Relaxed structures: SrCuO2

Films of SrCuO2 with (001) faces were cut to different thicknesses. Each has the bulk's composition, and bare surfaces. The in-plane lattice was held at the bulk's, and all atoms relaxed.

The (001) surface of SrCuO2 (Cmcm), 8.0 Å film, relaxed in PBE (VASP):
16
Lattice="8.3238 0 0 -0.8038 3.5686 0 0 0 18.982" pbc="T T F"
Cu 6.469 3.332 6.444
O 0.804 0.181 6.506
Sr 2.204 2.371 6.595
O 4.651 2.922 6.679
Cu 0.924 0.208 8.424
O 2.779 0.626 8.366
Sr 5.279 1.189 8.376
O 6.624 3.367 8.662
O 0.896 0.202 10.32
Sr 2.241 2.38 10.606
O 4.741 2.943 10.616
Cu 6.596 3.36 10.558
O 2.869 0.646 12.303
Sr 5.316 1.197 12.387
Cu 1.051 0.237 12.538
O 6.716 3.388 12.476
